Computed properties of AgAu3O4 (P-1)

AgAu3O4 was built from AuO (C2/c) by replacing 25% of the Au by Ag in an ordered pattern.

How was it computed?
VASP relaxed the cell in r2SCAN, with PBE PAW potentials (O, Ag, Au), a 520 eV cutoff, Gaussian smearing of 0.1 eV. A copy was also relaxed with PBEsol (VASP) and the machine-learned potential MACE-MPA-0.

Computing times, on virtual CPUs of a shared Intel Xeon server
Method | k-points | One run
r2SCAN (VASP) | 5×6×5 | 4 min on 12 CPUs
PBEsol (VASP) | 5×6×5 | 2.9 min on 8 CPUs
MACE-MPA-0 | n/a | under 1 s on 1 CPU
One run is the wall time to compute the 16-atom cell from scratch, at fixed geometry with those k-points, plus any analysis of its bands, orbitals and charges, which differs between methods.

The density of states is a broadened average over interpolated bands, and can be 20% or more from the value at the Fermi level itself.

Where are the atoms?
The crystal is triclinic (P-1). Its primitive cell in extended XYZ format, in Å:
16
Lattice="6.5013 1.6832 -0.028 -2.1213 -3.7062 5.1936 2.356 -3.7434 -5.1242" pbc="T T T"
O 4.177 -3.472 -4.456
O 2.06 -3.384 0.645
O 4.798 -2.313 -0.661
O 2.438 -2.364 4.555
O 5.829 -1.565 -3.238
O 3.649 -1.562 2.004
O 3.145 -4.22 -1.879
O 0.849 -4.186 3.197
Ag 1.237 -3.734 -2.545
Ag 3.309 -1.021 0.003
Au -1.002 -3.716 2.614
Au 8.815 -2.075 -5.132
Au 0.159 -3.71 0.014
Au 4.487 -2.893 -2.559
Au 2.249 -2.874 2.6
Au 3.427 -4.746 0.038

What does the calculation predict?
Formation energy (eV/atom): r2SCAN gives −0.166, PBEsol gives −0.125, MACE-MPA-0 gives −0.182
Volume per atom (Å³): r2SCAN gives 15.73, PBEsol gives 15.56, MACE-MPA-0 gives 16.47
Bulk modulus (GPa): MACE-MPA-0 gives 57
Density of states within 0.4 eV of E_F (states/eV per atom): r2SCAN gives 0.25, PBEsol gives 0.27

It has no band gap in r2SCAN, and the states at the Fermi level are mainly O p, Au d and Ag d.

What is known of its stability?
At 0 K, MACE-MPA-0 finds no imaginary vibration at the zone centre. Its r2SCAN energy of mixing from AuO and AgO in the C2/c structure is −19 meV/atom.